Relaxed structures from a DFT study of interstitial N in WSe2 (P63/mmc)

They can include metastable forms and reference structures, such as a clean host or a free molecule. Learned potentials proposed many of the starting structures, and made any amorphous part.

A periodic cell (NSe36W18, charge -3), relaxed in r2SCAN+rVV10:
55
Lattice="9.9001 0 0 4.95 8.5737 0 0 0 13.1509" pbc="T T T"
N 14.825 8.541 0.022
Se 4.949 6.768 1.523
Se 1.621 0.942 1.572
Se 8.298 0.932 1.558
Se 4.958 0.978 1.645
Se 3.322 3.816 1.647
Se 6.591 3.814 1.647
Se 9.903 3.81 1.629
Se 8.252 6.67 1.63
Se 11.545 6.668 1.634
W 3.287 1.901 3.325
W 6.608 1.909 3.332
W 9.897 1.882 3.274
W 11.554 4.747 3.291
W 4.957 4.778 3.335
W 8.242 4.751 3.293
W 6.569 7.631 3.266
W 9.892 7.639 3.288
W 13.22 7.629 3.263
Se 8.25 6.674 4.939
Se 11.547 6.67 4.937
Se 1.636 0.943 4.955
Se 8.265 0.944 4.951
Se 4.951 0.959 4.973
Se 3.304 3.816 4.97
Se 6.611 3.82 4.976
Se 9.903 3.809 4.952
Se 4.95 6.692 4.952
Se 3.301 1.903 8.204
Se 6.601 1.9 8.203
Se 9.898 1.882 8.196
Se 4.947 4.765 8.194
Se 8.246 4.756 8.175
Se 11.544 4.757 8.175
Se 6.583 7.626 8.193
Se 9.897 7.613 8.169
Se 13.213 7.629 8.18
W 9.897 3.797 9.823
W 8.242 6.668 9.818
W 11.567 6.675 9.814
W 1.634 0.941 9.877
W 4.957 0.933 9.852
W 8.273 0.934 9.876
W 3.294 3.827 9.851
W 6.609 3.822 9.853
W 4.945 6.693 9.87
Se 3.305 1.904 11.507
Se 6.596 1.901 11.512
Se 4.945 4.764 11.514
Se 8.257 4.765 11.502
Se 11.535 4.767 11.5
Se 9.899 7.597 11.501
Se 9.898 1.837 11.588
Se 6.557 7.636 11.578
Se 13.238 7.637 11.587

A periodic cell (NSe36W18, charge -1), relaxed in r2SCAN+rVV10:
55
Lattice="9.9001 0 0 4.95 8.5737 0 0 0 13.1509" pbc="T T T"
Se 1.639 0.951 1.544
Se 4.934 0.95 1.54
Se 8.229 0.952 1.544
Se 3.289 3.817 1.544
Se 6.58 3.817 1.546
Se 9.884 3.816 1.544
Se 4.932 6.665 1.546
Se 8.24 6.67 1.537
Se 11.529 6.671 1.543
W 3.29 1.905 3.196
W 6.572 1.902 3.199
W 9.879 1.902 3.205
W 4.93 4.76 3.212
W 8.23 4.771 3.196
W 11.532 4.767 3.198
W 6.589 7.607 3.195
W 9.877 7.618 3.21
W 13.175 7.612 3.2
Se 1.666 0.933 4.833
Se 8.21 0.94 4.841
Se 9.883 3.846 4.841
Se 4.934 0.954 4.875
Se 3.28 3.81 4.875
Se 6.59 3.809 4.873
Se 4.934 6.675 4.873
Se 8.233 6.667 4.876
Se 11.532 6.669 4.875
Se 9.951 1.91 7.138
Se 3.238 1.885 8.304
Se 6.682 1.89 8.3
Se 8.316 4.71 8.304
Se 11.51 4.707 8.301
Se 4.964 4.762 8.276
Se 9.912 7.62 8.28
Se 6.595 7.688 8.305
Se 13.238 7.685 8.298
N 9.915 1.897 9.015
W 4.968 0.959 9.941
W 3.307 3.806 9.936
W 6.629 3.807 9.94
W 4.969 6.683 9.941
W 8.261 6.665 9.947
W 11.574 6.669 9.94
W 1.597 0.99 10.039
W 8.332 0.989 10.028
W 9.915 3.725 10.033
Se 3.328 1.908 11.617
Se 6.6 1.905 11.614
Se 4.964 4.76 11.589
Se 8.259 4.766 11.618
Se 11.573 4.767 11.613
Se 6.62 7.606 11.622
Se 9.916 7.619 11.584
Se 13.208 7.606 11.615
Se 9.907 1.896 11.793

A periodic cell (NSe36W18, charge +1), relaxed in r2SCAN+rVV10:
55
Lattice="9.9001 0 0 4.95 8.5737 0 0 0 13.1509" pbc="T T T"
Se 1.652 0.949 1.576
Se 4.949 0.947 1.585
Se 8.25 0.948 1.576
Se 3.309 3.803 1.571
Se 6.597 3.803 1.571
Se 9.901 3.817 1.583
Se 4.951 6.66 1.581
Se 8.251 6.67 1.569
Se 11.553 6.669 1.569
W 3.29 1.899 3.238
W 6.595 1.897 3.236
W 9.894 1.892 3.232
W 4.947 4.748 3.237
W 8.225 4.768 3.227
W 11.566 4.766 3.226
W 6.598 7.61 3.233
W 9.896 7.604 3.238
W 13.193 7.609 3.234
Se 9.901 3.846 4.845
Se 1.652 0.942 4.89
Se 4.951 0.947 4.894
Se 8.247 0.942 4.888
Se 3.304 3.807 4.899
Se 6.6 3.805 4.899
Se 4.953 6.663 4.894
Se 8.246 6.67 4.899
Se 11.556 6.667 4.9
Se 9.904 2.488 7.324
Se 4.951 4.759 8.244
Se 11.612 4.816 8.247
Se 9.898 7.62 8.248
Se 3.239 1.868 8.269
Se 6.645 1.864 8.278
Se 8.19 4.814 8.253
Se 6.558 7.659 8.264
Se 13.237 7.66 8.281
N 9.905 1.687 8.991
W 9.917 3.644 9.785
W 4.943 0.942 9.922
W 3.318 3.796 9.899
W 6.595 3.796 9.901
W 4.963 6.662 9.939
W 8.226 6.711 9.915
W 11.567 6.699 9.918
W 1.62 0.921 10
W 8.289 0.935 10.002
Se 8.303 4.723 11.481
Se 11.504 4.716 11.488
Se 3.303 1.904 11.596
Se 6.579 1.899 11.594
Se 4.953 4.733 11.581
Se 6.602 7.583 11.633
Se 9.896 7.604 11.577
Se 13.196 7.586 11.618
Se 9.902 1.906 11.705

A periodic cell (NSe36W18, charge -2, atomic moments summing to 0.7 μB), relaxed in r2SCAN+rVV10:
55
Lattice="9.9001 0 0 4.95 8.5737 0 0 0 13.1509" pbc="T T T"
N 14.819 8.527 0.031
Se 8.292 0.93 1.582
Se 1.649 0.959 1.603
Se 4.952 0.97 1.639
Se 3.313 3.813 1.637
Se 6.589 3.811 1.632
Se 9.901 3.809 1.624
Se 8.249 6.672 1.623
Se 11.542 6.667 1.63
Se 4.945 6.753 1.563
W 3.3 1.911 3.326
W 6.609 1.906 3.311
W 9.907 1.891 3.281
W 4.952 4.776 3.309
W 8.239 4.756 3.283
W 11.549 4.75 3.288
W 6.588 7.637 3.275
W 9.889 7.628 3.288
W 13.208 7.628 3.271
Se 8.263 0.949 4.948
Se 9.897 3.813 4.948
Se 4.952 6.688 4.944
Se 8.248 6.668 4.942
Se 11.543 6.667 4.942
Se 1.647 0.952 4.962
Se 4.961 0.952 4.967
Se 3.303 3.827 4.966
Se 6.599 3.815 4.957
Se 3.305 1.905 8.201
Se 6.603 1.905 8.201
Se 9.897 1.886 8.202
Se 11.546 4.747 8.177
Se 4.952 4.763 8.196
Se 8.253 4.759 8.188
Se 6.586 7.623 8.195
Se 9.89 7.621 8.173
Se 13.203 7.623 8.178
W 9.901 3.801 9.841
W 8.244 6.67 9.833
W 11.553 6.666 9.813
W 1.644 0.945 9.873
W 4.961 0.944 9.854
W 8.26 0.932 9.871
W 3.3 3.823 9.854
W 6.611 3.818 9.86
W 4.94 6.686 9.864
Se 3.309 1.906 11.513
Se 6.599 1.901 11.519
Se 4.948 4.766 11.518
Se 8.258 4.767 11.512
Se 11.541 4.768 11.506
Se 9.903 7.604 11.504
Se 9.902 1.852 11.56
Se 6.566 7.636 11.556
Se 13.206 7.617 11.553

A periodic cell (NSe36W18, atomic moments summing to 0.8 μB), relaxed in r2SCAN+rVV10:
55
Lattice="9.9001 0 0 4.95 8.5737 0 0 0 13.1509" pbc="T T T"
Se 4.935 0.951 1.549
Se 8.24 6.673 1.548
Se 8.234 0.95 1.557
Se 1.641 0.952 1.565
Se 3.292 3.816 1.552
Se 6.579 3.817 1.552
Se 9.887 3.814 1.552
Se 4.935 6.668 1.553
Se 11.532 6.668 1.555
W 3.294 1.912 3.21
W 6.571 1.902 3.205
W 9.874 1.905 3.215
W 4.929 4.761 3.22
W 8.228 4.769 3.203
W 11.533 4.757 3.211
W 6.582 7.599 3.211
W 9.877 7.617 3.219
W 13.179 7.607 3.211
Se 1.662 0.94 4.838
Se 8.211 0.944 4.854
Se 4.941 0.956 4.878
Se 3.288 3.813 4.882
Se 6.589 3.811 4.873
Se 9.877 3.84 4.859
Se 4.935 6.67 4.882
Se 8.237 6.664 4.88
Se 11.536 6.665 4.878
Se 10.104 1.779 7.152
Se 3.276 1.903 8.288
Se 6.669 1.903 8.293
Se 8.298 4.712 8.295
Se 11.51 4.718 8.3
Se 4.955 4.768 8.277
Se 9.909 7.621 8.274
Se 6.597 7.656 8.294
Se 13.224 7.677 8.303
N 9.869 1.928 8.99
W 4.971 0.959 9.935
W 3.308 3.815 9.936
W 6.62 3.818 9.942
W 4.965 6.682 9.939
W 8.269 6.661 9.937
W 11.56 6.673 9.937
W 1.593 1.005 9.986
W 8.315 0.992 10.01
W 9.907 3.744 10.012
Se 3.309 1.903 11.595
Se 6.594 1.908 11.612
Se 4.956 4.767 11.597
Se 8.253 4.771 11.614
Se 11.562 4.767 11.61
Se 6.618 7.629 11.593
Se 9.908 7.623 11.588
Se 13.201 7.612 11.608
Se 9.905 1.9 11.758

A periodic cell (NSe36W18, charge +1), relaxed in r2SCAN+rVV10:
55
Lattice="9.9001 0 0 4.95 8.5737 0 0 0 13.1509" pbc="T T T"
Se 8.245 0.949 1.644
Se 1.642 0.95 1.645
Se 4.943 0.952 1.644
Se 3.295 3.811 1.643
Se 6.592 3.81 1.641
Se 9.897 3.812 1.639
Se 4.943 6.664 1.642
Se 8.244 6.666 1.64
Se 11.547 6.665 1.64
W 3.286 1.898 3.301
W 6.587 1.896 3.3
W 9.888 1.9 3.301
W 4.939 4.754 3.302
W 8.24 4.753 3.301
W 11.536 4.754 3.301
W 6.585 7.609 3.3
W 9.89 7.609 3.298
W 13.188 7.612 3.3
Se 1.644 0.948 4.958
Se 4.945 0.948 4.955
Se 8.246 0.946 4.96
Se 3.296 3.809 4.959
Se 6.594 3.807 4.958
Se 9.898 3.809 4.962
Se 4.943 6.665 4.96
Se 8.245 6.664 4.958
Se 11.547 6.664 4.96
Se 3.297 1.853 8.16
Se 6.581 1.898 8.184
Se 9.906 1.895 8.206
Se 5.003 4.699 8.203
Se 11.489 4.734 8.195
Se 8.242 4.779 8.21
Se 6.614 7.632 8.154
Se 9.859 7.64 8.167
Se 13.18 7.7 8.217
W 1.67 0.929 9.869
W 4.938 0.945 9.871
W 8.239 1.019 9.872
W 3.294 3.684 9.864
W 6.641 3.776 9.87
W 9.873 3.797 9.867
N 3.312 5.723 9.868
W 5.056 6.73 9.87
W 8.236 6.704 9.87
W 11.443 6.723 9.872
Se 9.908 1.899 11.532
Se 4.995 4.703 11.53
Se 11.493 4.727 11.534
Se 8.246 4.776 11.528
Se 13.18 7.702 11.532
Se 3.295 1.857 11.577
Se 6.581 1.898 11.559
Se 6.616 7.633 11.586
Se 9.861 7.637 11.577

A periodic cell (NSe76W38, charge -1), relaxed in r2SCAN+rVV10:
115
Lattice="-11.5501 -8.5737 0 -13.2001 5.7158 0 -6.6001 0 -13.1509" pbc="T T T"
Se -16.495 -7.626 -11.529
Se -24.757 -4.766 -11.473
Se -21.474 -4.754 -11.509
Se -18.157 -4.752 -11.53
Se -14.84 -4.755 -11.509
Se -26.384 -1.912 -11.494
Se -23.108 -1.901 -11.475
Se -19.814 -1.881 -11.496
Se -16.502 -1.885 -11.494
Se -13.21 -1.905 -11.475
Se -9.924 -1.921 -11.494
Se -11.575 0.942 -11.487
Se -8.268 0.947 -11.53
Se -24.755 0.95 -11.475
Se -21.463 0.952 -11.478
Se -18.155 0.955 -11.478
Se -14.86 0.95 -11.469
Se -19.808 3.795 -11.51
Se -16.49 3.796 -11.493
W -18.16 -6.669 -9.871
W -14.845 -6.67 -9.86
W -19.813 -3.799 -9.863
W -16.504 -3.802 -9.86
W -8.266 -0.96 -9.86
W -9.916 1.903 -9.858
W -18.152 4.754 -9.862
W -26.406 -3.812 -9.818
W -23.107 -3.81 -9.819
W -13.208 -3.812 -9.819
W -24.756 -0.954 -9.811
W -18.159 -0.952 -9.822
W -14.859 -0.954 -9.81
W -11.558 -0.958 -9.818
W -21.459 -0.95 -9.815
W -23.109 1.904 -9.813
W -19.811 1.906 -9.822
W -16.508 1.904 -9.811
W -13.21 1.901 -9.811
Se -16.486 -7.633 -8.233
Se -21.44 -4.772 -8.177
Se -14.876 -4.774 -8.178
Se -18.161 -4.739 -8.231
Se -26.42 -1.901 -8.158
Se -19.807 -1.917 -8.163
Se -16.513 -1.921 -8.161
Se -9.895 -1.898 -8.159
Se -8.276 0.944 -8.225
Se -18.164 0.953 -8.153
Se -11.543 0.954 -8.161
Se -19.808 3.831 -8.179
Se -16.518 3.821 -8.162
Se -11.562 -4.761 -8.147
Se -23.105 -1.909 -8.147
Se -13.206 -1.91 -8.149
Se -21.455 0.956 -8.149
Se -14.859 0.951 -8.141
Se -13.205 3.811 -8.15
Se -18.109 -6.676 -5.937
Se -11.55 -6.676 -4.888
Se -23.045 -3.835 -4.876
Se -13.214 -3.833 -4.874
Se -9.869 -3.793 -4.888
Se -21.411 -0.975 -4.887
Se -18.128 -0.982 -4.871
Se -14.842 -0.978 -4.89
Se -11.507 -0.946 -4.877
Se -19.775 1.938 -4.873
Se -16.491 1.924 -4.889
Se -13.155 1.901 -4.893
Se -14.851 4.776 -4.875
Se -14.939 -6.688 -4.805
Se -19.706 -3.902 -4.806
Se -16.549 -3.904 -4.806
Se -8.185 -0.852 -4.81
Se -4.968 -0.849 -4.809
Se -9.765 1.884 -4.812
N -6.577 1.901 -4.073
W -13.193 -7.616 -3.2
W -21.41 -4.779 -3.175
W -14.845 -4.775 -3.17
W -11.528 -4.765 -3.231
W -8.223 -4.77 -3.23
W -23.079 -1.911 -3.231
W -19.775 -1.926 -3.198
W -16.48 -1.926 -3.2
W -13.178 -1.909 -3.227
W -9.863 -1.897 -3.203
W -6.575 -1.89 -3.173
W -18.129 0.949 -3.225
W -14.827 0.949 -3.239
W -11.511 0.955 -3.206
W -16.491 3.819 -3.202
W -13.177 3.808 -3.229
W -18.127 -4.849 -3.051
W -8.156 0.99 -3.056
W -4.998 0.989 -3.05
Se -11.52 -6.665 -1.565
Se -23.093 -3.808 -1.557
Se -13.16 -3.804 -1.554
Se -9.875 -3.823 -1.569
Se -6.578 -3.834 -1.551
Se -21.439 -0.955 -1.563
Se -11.533 -0.958 -1.558
Se -18.126 -0.95 -1.554
Se -14.821 -0.946 -1.567
Se -16.472 1.892 -1.567
Se -13.186 1.903 -1.57
Se -14.821 4.756 -1.558
Se -14.802 -6.669 -1.485
Se -19.797 -3.794 -1.486
Se -16.462 -3.79 -1.484
Se -8.239 -0.982 -1.489
Se -4.916 -0.986 -1.486
Se -9.907 1.9 -1.49
Se -6.581 1.9 -1.282

A periodic cell (NSe76W38, charge +1), relaxed in r2SCAN+rVV10:
115
Lattice="-11.5501 -8.5737 0 -13.2001 5.7158 0 -6.6001 0 -13.1509" pbc="T T T"
Se -16.497 -7.62 -11.518
Se -24.755 -4.755 -11.491
Se -21.471 -4.756 -11.518
Se -14.837 -4.76 -11.517
Se -18.151 -4.75 -11.518
Se -26.397 -1.907 -11.503
Se -23.106 -1.902 -11.5
Se -19.808 -1.881 -11.515
Se -16.495 -1.885 -11.512
Se -13.197 -1.899 -11.496
Se -9.907 -1.905 -11.504
Se -24.748 0.956 -11.498
Se -21.456 0.96 -11.502
Se -18.15 0.964 -11.501
Se -14.851 0.961 -11.494
Se -11.555 0.955 -11.498
Se -8.256 0.954 -11.514
Se -19.804 3.809 -11.512
Se -16.494 3.813 -11.504
W -18.152 -6.668 -9.861
W -19.827 -3.79 -9.869
W -16.479 -3.792 -9.866
W -8.254 -0.954 -9.85
W -18.151 4.761 -9.853
W -14.851 -6.663 -9.849
W -26.405 -3.806 -9.831
W -23.103 -3.806 -9.833
W -13.201 -3.808 -9.838
W -24.753 -0.949 -9.836
W -21.456 -0.944 -9.84
W -18.152 -0.946 -9.843
W -14.85 -0.944 -9.836
W -11.548 -0.949 -9.834
W -23.102 1.911 -9.835
W -19.804 1.91 -9.84
W -16.501 1.913 -9.834
W -13.202 1.911 -9.831
W -9.903 1.917 -9.848
Se -18.153 -4.715 -8.257
Se -16.497 -7.628 -8.2
Se -21.446 -4.756 -8.18
Se -14.854 -4.76 -8.181
Se -11.551 -4.758 -8.172
Se -26.407 -1.896 -8.172
Se -23.103 -1.899 -8.171
Se -19.807 -1.898 -8.185
Se -16.5 -1.9 -8.182
Se -13.2 -1.902 -8.172
Se -9.896 -1.899 -8.171
Se -8.255 0.949 -8.199
Se -21.451 0.959 -8.173
Se -18.153 0.958 -8.175
Se -14.852 0.959 -8.168
Se -11.544 0.961 -8.174
Se -19.802 3.818 -8.182
Se -16.508 3.819 -8.171
Se -13.203 3.817 -8.167
Se -18.147 -6.103 -5.798
Se -14.923 -6.707 -4.875
Se -11.572 -6.672 -4.907
Se -23.115 -3.817 -4.921
Se -19.862 -3.764 -4.901
Se -16.433 -3.77 -4.905
Se -13.182 -3.817 -4.922
Se -9.89 -3.795 -4.899
Se -21.473 -0.93 -4.918
Se -18.151 -0.943 -4.922
Se -14.823 -0.934 -4.928
Se -11.527 -0.949 -4.9
Se -8.216 -0.917 -4.854
Se -4.977 -0.919 -4.851
Se -19.798 1.93 -4.885
Se -16.503 1.919 -4.903
Se -13.181 1.903 -4.908
Se -9.824 1.868 -4.873
Se -14.866 4.763 -4.899
N -6.595 1.685 -4.136
W -18.152 -4.927 -3.346
W -21.467 -4.775 -3.253
W -14.827 -4.777 -3.254
W -23.107 -1.907 -3.252
W -19.821 -1.871 -3.251
W -16.476 -1.874 -3.258
W -13.192 -1.907 -3.251
W -13.216 -7.624 -3.232
W -11.547 -4.762 -3.245
W -8.25 -4.76 -3.235
W -9.887 -1.901 -3.22
W -6.598 -1.906 -3.187
W -18.146 0.949 -3.238
W -14.842 0.954 -3.249
W -11.532 0.953 -3.233
W -16.501 3.811 -3.221
W -13.2 3.81 -3.245
W -8.209 0.93 -3.124
W -4.982 0.929 -3.122
Se -19.766 -3.835 -1.659
Se -16.534 -3.835 -1.664
Se -11.551 -6.671 -1.584
Se -23.101 -3.81 -1.583
Se -13.195 -3.81 -1.581
Se -9.904 -3.818 -1.571
Se -6.594 -3.837 -1.555
Se -21.467 -0.955 -1.578
Se -18.146 -0.967 -1.586
Se -14.838 -0.952 -1.584
Se -11.556 -0.953 -1.575
Se -16.49 1.892 -1.574
Se -13.196 1.905 -1.582
Se -14.839 4.761 -1.571
Se -14.832 -6.658 -1.542
Se -8.263 -0.986 -1.504
Se -4.929 -0.989 -1.507
Se -9.913 1.916 -1.543
Se -6.597 1.916 -1.411

A periodic cell (NSe76W38, atomic moments summing to 0.8 μB), relaxed in r2SCAN+rVV10:
115
Lattice="-11.5501 -8.5737 0 -13.2001 5.7158 0 -6.6001 0 -13.1509" pbc="T T T"
Se -16.498 -7.625 -11.523
Se -24.762 -4.765 -11.492
Se -21.475 -4.755 -11.524
Se -18.158 -4.755 -11.533
Se -14.845 -4.754 -11.52
Se -26.39 -1.908 -11.505
Se -23.108 -1.901 -11.494
Se -19.81 -1.887 -11.514
Se -16.504 -1.894 -11.506
Se -13.207 -1.907 -11.491
Se -9.917 -1.916 -11.506
Se -14.861 0.948 -11.49
Se -11.574 0.943 -11.508
Se -8.268 0.947 -11.534
Se -24.755 0.952 -11.493
Se -21.458 0.951 -11.497
Se -18.155 0.954 -11.494
Se -19.809 3.796 -11.521
Se -16.496 3.799 -11.504
W -18.165 -6.665 -9.877
W -14.839 -6.654 -9.863
W -19.818 -3.797 -9.874
W -16.499 -3.806 -9.863
W -8.257 -0.961 -9.864
W -9.922 1.908 -9.871
W -18.159 4.743 -9.864
W -26.407 -3.809 -9.833
W -23.109 -3.808 -9.837
W -13.206 -3.812 -9.832
W -24.753 -0.951 -9.829
W -21.456 -0.95 -9.834
W -18.157 -0.953 -9.837
W -14.856 -0.954 -9.829
W -11.555 -0.954 -9.835
W -23.105 1.904 -9.831
W -19.807 1.907 -9.835
W -16.505 1.903 -9.829
W -13.21 1.903 -9.832
Se -16.484 -7.634 -8.249
Se -21.451 -4.766 -8.191
Se -14.865 -4.766 -8.179
Se -11.556 -4.761 -8.165
Se -18.172 -4.735 -8.238
Se -26.41 -1.899 -8.174
Se -23.105 -1.907 -8.167
Se -19.809 -1.913 -8.179
Se -16.51 -1.916 -8.175
Se -13.204 -1.908 -8.166
Se -9.897 -1.902 -8.176
Se -14.858 0.949 -8.162
Se -8.288 0.948 -8.233
Se -21.454 0.952 -8.167
Se -18.159 0.95 -8.169
Se -11.55 0.956 -8.177
Se -19.81 3.818 -8.18
Se -16.513 3.813 -8.175
Se -13.208 3.81 -8.169
Se -17.933 -6.777 -5.933
Se -11.545 -6.668 -4.879
Se -23.059 -3.824 -4.87
Se -13.205 -3.819 -4.867
Se -9.877 -3.792 -4.877
Se -21.419 -0.964 -4.879
Se -18.131 -0.966 -4.869
Se -14.843 -0.966 -4.878
Se -11.519 -0.946 -4.872
Se -19.783 1.931 -4.87
Se -16.489 1.921 -4.879
Se -13.165 1.906 -4.881
Se -14.844 4.775 -4.865
Se -14.889 -6.673 -4.814
Se -19.725 -3.882 -4.821
Se -16.534 -3.876 -4.814
Se -8.2 -0.867 -4.817
Se -4.955 -0.896 -4.82
Se -9.789 1.897 -4.824
N -6.609 1.924 -4.101
W -13.184 -7.617 -3.191
W -21.419 -4.77 -3.178
W -14.843 -4.767 -3.173
W -11.533 -4.761 -3.217
W -8.229 -4.762 -3.219
W -23.082 -1.907 -3.22
W -19.775 -1.92 -3.2
W -16.487 -1.915 -3.196
W -13.184 -1.906 -3.215
W -9.874 -1.893 -3.198
W -6.583 -1.894 -3.178
W -18.133 0.956 -3.215
W -14.832 0.953 -3.224
W -11.515 0.954 -3.205
W -16.486 3.814 -3.194
W -13.179 3.811 -3.216
W -18.13 -4.832 -3.079
W -8.169 0.991 -3.081
W -4.999 0.992 -3.093
Se -9.879 -3.813 -1.556
Se -21.436 -0.951 -1.557
Se -14.829 -0.944 -1.553
Se -16.477 1.898 -1.55
Se -13.182 1.905 -1.559
Se -14.818 -6.672 -1.502
Se -11.521 -6.661 -1.55
Se -23.09 -3.803 -1.546
Se -19.791 -3.793 -1.497
Se -16.471 -3.79 -1.492
Se -13.17 -3.802 -1.541
Se -6.582 -3.822 -1.543
Se -11.536 -0.952 -1.549
Se -8.238 -0.967 -1.496
Se -4.923 -0.964 -1.504
Se -18.133 -0.945 -1.546
Se -9.901 1.906 -1.5
Se -14.823 4.76 -1.542
Se -6.579 1.906 -1.321

A periodic cell (NSe36W18, charge +1), relaxed in HSE06:
55
Lattice="9.9001 0 0 4.95 8.5737 0 0 0 13.1509" pbc="T T T"
Se 1.651 0.949 1.591
Se 4.949 0.946 1.599
Se 8.249 0.948 1.591
Se 3.307 3.804 1.586
Se 6.596 3.803 1.585
Se 9.9 3.816 1.598
Se 4.95 6.659 1.594
Se 8.25 6.67 1.585
Se 11.552 6.669 1.585
W 3.292 1.899 3.243
W 6.595 1.898 3.241
W 9.895 1.893 3.238
W 4.947 4.748 3.243
W 8.226 4.768 3.231
W 11.566 4.766 3.23
W 6.598 7.611 3.238
W 9.896 7.606 3.243
W 13.195 7.609 3.238
Se 9.9 3.846 4.838
Se 1.653 0.94 4.885
Se 4.95 0.946 4.891
Se 8.245 0.939 4.884
Se 3.302 3.807 4.895
Se 6.6 3.805 4.895
Se 4.952 6.662 4.891
Se 8.245 6.669 4.893
Se 11.556 6.666 4.893
Se 9.905 2.495 7.339
Se 4.952 4.761 8.249
Se 3.242 1.867 8.277
Se 6.646 1.865 8.283
Se 8.187 4.815 8.258
Se 11.616 4.817 8.253
Se 9.899 7.62 8.252
Se 6.558 7.661 8.267
Se 13.239 7.663 8.283
N 9.905 1.687 8.989
W 9.915 3.641 9.783
W 4.944 0.939 9.918
W 3.318 3.797 9.893
W 6.594 3.796 9.895
W 4.961 6.662 9.934
W 8.222 6.706 9.908
W 11.573 6.696 9.911
W 1.613 0.919 9.995
W 8.292 0.935 9.998
Se 8.3 4.724 11.468
Se 11.508 4.718 11.474
Se 3.303 1.902 11.577
Se 6.582 1.899 11.577
Se 4.954 4.734 11.564
Se 6.603 7.584 11.618
Se 9.897 7.601 11.558
Se 13.197 7.588 11.604
Se 9.903 1.907 11.695

A periodic cell (NSe36W18, net moment 1 μB), relaxed in HSE06:
55
Lattice="9.9001 0 0 4.95 8.5737 0 0 0 13.1509" pbc="T T T"
Se 4.934 0.949 1.559
Se 8.232 0.949 1.566
Se 1.64 0.951 1.574
Se 3.29 3.816 1.562
Se 6.579 3.816 1.561
Se 9.886 3.813 1.563
Se 4.934 6.666 1.562
Se 8.238 6.673 1.559
Se 11.531 6.667 1.566
W 3.295 1.913 3.21
W 6.571 1.903 3.205
W 9.875 1.905 3.215
W 4.93 4.762 3.22
W 8.228 4.769 3.203
W 11.534 4.757 3.211
W 6.581 7.6 3.211
W 9.878 7.618 3.219
W 13.181 7.608 3.211
Se 1.661 0.94 4.829
Se 8.209 0.944 4.846
Se 9.876 3.839 4.848
Se 4.94 0.954 4.869
Se 3.287 3.813 4.873
Se 6.589 3.811 4.864
Se 4.934 6.669 4.873
Se 8.235 6.664 4.869
Se 11.536 6.664 4.867
Se 10.105 1.78 7.16
Se 3.277 1.904 8.299
Se 6.67 1.903 8.305
Se 8.299 4.713 8.304
Se 11.512 4.718 8.309
Se 4.956 4.769 8.288
Se 9.91 7.623 8.283
Se 6.599 7.657 8.303
Se 13.224 7.678 8.312
N 9.869 1.928 8.99
W 4.97 0.958 9.935
W 3.307 3.815 9.936
W 6.619 3.817 9.942
W 4.964 6.683 9.939
W 8.268 6.66 9.937
W 11.559 6.672 9.937
W 1.592 1.004 9.986
W 8.315 0.991 10.01
W 9.907 3.744 10.012
Se 3.31 1.903 11.584
Se 6.595 1.908 11.601
Se 4.957 4.768 11.585
Se 8.254 4.771 11.605
Se 11.563 4.768 11.6
Se 6.619 7.629 11.584
Se 9.909 7.624 11.578
Se 13.201 7.612 11.6
Se 9.906 1.901 11.749

A periodic cell (NSe36W18, charge -1), relaxed in HSE06:
55
Lattice="9.9001 0 0 4.95 8.5737 0 0 0 13.1509" pbc="T T T"
Se 8.24 6.671 1.55
Se 1.638 0.953 1.557
Se 4.935 0.95 1.552
Se 8.23 0.952 1.557
Se 3.29 3.817 1.557
Se 6.579 3.816 1.558
Se 9.885 3.814 1.556
Se 4.933 6.665 1.558
Se 11.53 6.671 1.554
W 3.288 1.903 3.197
W 6.572 1.9 3.198
W 9.877 1.901 3.21
W 4.929 4.761 3.212
W 8.228 4.769 3.197
W 11.53 4.765 3.199
W 6.587 7.608 3.196
W 9.877 7.617 3.208
W 13.173 7.612 3.2
Se 1.664 0.935 4.827
Se 8.21 0.94 4.834
Se 9.883 3.845 4.835
Se 4.934 0.954 4.86
Se 3.28 3.81 4.86
Se 6.59 3.808 4.858
Se 4.934 6.676 4.858
Se 8.232 6.667 4.86
Se 11.533 6.669 4.861
Se 9.951 1.913 7.149
Se 3.237 1.885 8.315
Se 6.684 1.889 8.312
Se 8.317 4.709 8.318
Se 11.51 4.706 8.316
Se 4.964 4.762 8.291
Se 9.912 7.619 8.293
Se 6.594 7.69 8.318
Se 13.239 7.685 8.312
N 9.915 1.898 9.014
W 4.968 0.96 9.94
W 3.309 3.806 9.937
W 6.631 3.808 9.94
W 4.971 6.682 9.942
W 8.262 6.667 9.945
W 11.574 6.669 9.939
W 1.595 0.993 10.034
W 8.335 0.991 10.024
W 9.916 3.723 10.03
Se 3.326 1.908 11.604
Se 6.6 1.905 11.601
Se 4.964 4.759 11.579
Se 8.259 4.766 11.604
Se 11.572 4.766 11.6
Se 6.619 7.608 11.608
Se 9.916 7.62 11.573
Se 13.208 7.606 11.602
Se 9.907 1.897 11.779

A periodic cell (NSe36W18, charge -3), relaxed in HSE06:
55
Lattice="9.9001 0 0 4.95 8.5737 0 0 0 13.1509" pbc="T T T"
N 14.824 8.538 0.022
Se 4.95 6.779 1.523
Se 1.616 0.94 1.578
Se 8.304 0.93 1.564
Se 9.903 3.81 1.639
Se 8.251 6.67 1.639
Se 11.546 6.668 1.641
Se 4.957 0.976 1.655
Se 3.323 3.816 1.658
Se 6.589 3.813 1.658
W 3.286 1.899 3.32
W 6.607 1.906 3.326
W 9.897 1.883 3.27
W 11.552 4.748 3.287
W 4.955 4.778 3.332
W 8.242 4.751 3.288
W 6.569 7.631 3.262
W 9.891 7.633 3.284
W 13.218 7.628 3.258
Se 1.635 0.943 4.938
Se 8.266 0.943 4.933
Se 9.904 3.809 4.931
Se 4.95 6.694 4.935
Se 8.248 6.674 4.921
Se 11.549 6.67 4.918
Se 4.951 0.955 4.954
Se 3.301 3.817 4.952
Se 6.613 3.82 4.958
Se 3.3 1.902 8.223
Se 6.602 1.899 8.222
Se 9.897 1.88 8.214
Se 4.947 4.765 8.214
Se 8.244 4.755 8.195
Se 11.546 4.754 8.194
Se 6.582 7.627 8.209
Se 9.896 7.617 8.188
Se 13.213 7.628 8.197
W 9.898 3.797 9.829
W 8.243 6.671 9.823
W 11.568 6.676 9.818
W 1.637 0.942 9.881
W 4.958 0.937 9.856
W 8.272 0.933 9.879
W 3.297 3.825 9.856
W 6.609 3.821 9.858
W 4.946 6.693 9.873
Se 3.305 1.904 11.501
Se 6.597 1.901 11.504
Se 4.946 4.764 11.505
Se 8.257 4.766 11.491
Se 11.535 4.769 11.489
Se 9.9 7.598 11.49
Se 9.898 1.831 11.58
Se 6.551 7.64 11.572
Se 13.245 7.641 11.585
